Relaxed structures: TiNbN2

The crystal structure of TiNbN2 was changed from P2/m to I41/amd or P4/mmm. The composition was held, and the atoms and the lattice relaxed within each structure's symmetry.

TiNbN2 (P2/m), unstable to distortion according to a learned potential, relaxed in r2SCAN (VASP):
{"group": "P2/m", "cell": {"a": 5.356, "b": 3.042, "c": 7.464, "beta": 90.77}, "sites": [["N", "1c", 0, 0, 0.5], ["N", "1h", 0.5, 0.5, 0.5], ["N", "2m", 0.3155, 0, 0.1722], ["N", "2n", 0.1495, 0.5, 0.8384], ["Nb", "1e", 0.5, 0.5, 0], ["Nb", "2m", 0.3326, 0, 0.6741], ["Ti", "1a", 0, 0, 0], ["Ti", "2n", 0.1627, 0.5, 0.3374]]}

TiNbN2 (P2/m), unstable to distortion according to a learned potential, relaxed in PBE (Quantum ESPRESSO):
{"group": "P2/m", "cell": {"a": 5.349, "b": 3.052, "c": 7.493, "beta": 90.59}, "sites": [["N", "1c", 0, 0, 0.5], ["N", "1h", 0.5, 0.5, 0.5], ["N", "2m", 0.3182, 0, 0.172], ["N", "2n", 0.1517, 0.5, 0.8385], ["Nb", "1e", 0.5, 0.5, 0], ["Nb", "2m", 0.3308, 0, 0.6718], ["Ti", "1a", 0, 0, 0], ["Ti", "2n", 0.161, 0.5, 0.3359]]}

TiNbN2 (I41/amd), relaxed in r2SCAN (VASP):
{"group": "I4_1/amd", "origin": 2, "cell": {"a": 4.333, "c": 8.659}, "sites": [["N", "8e", 0, 0.25, 0.1198], ["Nb", "4b", 0, 0.25, 0.375], ["Ti", "4a", 0, 0.25, 0.875]]}

TiNbN2 (P4/mmm), unstable to distortion according to a learned potential, relaxed in r2SCAN (VASP):
{"group": "P4/mmm", "cell": {"a": 3.069, "c": 4.324}, "sites": [["N", "1b", 0, 0, 0.5], ["N", "1c", 0.5, 0.5, 0], ["Nb", "1d", 0.5, 0.5, 0.5], ["Ti", "1a", 0, 0, 0]]}
